Relaxed structures: WMoS4

One point defect at a time was put into a sheet of WMoS4: S-on-W antisite; Mo vacancy. The perfect cell has 36 atoms. Its lattice was held, and the atoms relaxed.

A neutral S-on-W antisite in a sheet of WMoS4, 36-atom cell, relaxed in PBE (GPAW):
36
Lattice="5.5181 -9.5561 0 5.5181 9.5561 0 0 0 16.1355" pbc="T T F"
S 6.394 -7.947 6.484
S 3.703 -6.32 6.483
S 6.467 -4.791 6.481
S 3.697 -3.16 6.482
S 6.527 -1.653 6.493
S 3.595 0.049 6.499
S 9.169 0.023 6.502
S 6.49 1.689 6.515
S 3.715 3.175 6.503
S 6.474 4.827 6.486
S 3.719 6.341 6.485
S 6.413 7.986 6.482
W 5.516 -6.346 8.06
Mo 2.789 -4.742 8.06
W 5.556 -3.228 8.06
Mo 2.711 -1.577 8.06
Mo 8.337 -1.63 8.06
S 5.139 -0.643 8.06
W 11.005 0.016 8.06
Mo 2.705 1.628 8.06
Mo 8.287 1.666 8.06
W 5.577 3.223 8.06
Mo 2.789 4.764 8.06
W 5.536 6.389 8.06
S 6.394 -7.947 9.635
S 3.703 -6.32 9.636
S 6.467 -4.791 9.638
S 3.697 -3.16 9.637
S 6.527 -1.653 9.626
S 3.595 0.049 9.62
S 9.169 0.023 9.617
S 6.49 1.689 9.604
S 3.715 3.175 9.616
S 6.474 4.827 9.633
S 3.719 6.341 9.634
S 6.413 7.986 9.637

A neutral Mo vacancy in a sheet of WMoS4, 36-atom cell, relaxed in PBE (GPAW):
35
Lattice="5.5181 -9.5561 0 5.5181 9.5561 0 0 0 16.1355" pbc="T T F"
S 6.359 -7.963 6.491
S 6.465 -4.827 6.512
S 3.705 -3.211 6.499
S 6.45 -1.63 6.502
S 0.947 -1.543 6.512
S 3.721 -0.068 6.487
S 9.162 0.005 6.499
S 6.378 1.593 6.515
S 9.162 3.18 6.499
S 3.721 3.253 6.487
S 6.45 4.815 6.502
S 3.705 6.396 6.499
W 5.481 -6.419 8.067
Mo 2.767 -4.775 8.067
W 5.533 -3.224 8.067
Mo 2.818 -1.591 8.067
Mo 8.285 -1.595 8.067
W 5.482 -0.049 8.067
W 10.999 0.049 8.067
Mo 8.238 1.593 8.067
W 5.482 3.234 8.067
Mo 2.818 4.777 8.067
W 5.533 6.41 8.067
S 6.359 -7.963 9.644
S 6.465 -4.827 9.622
S 3.705 -3.211 9.636
S 6.45 -1.63 9.632
S 0.947 -1.543 9.622
S 3.721 -0.068 9.647
S 9.162 0.005 9.635
S 6.378 1.593 9.619
S 9.162 3.18 9.635
S 3.721 3.253 9.647
S 6.45 4.815 9.632
S 3.705 6.396 9.636
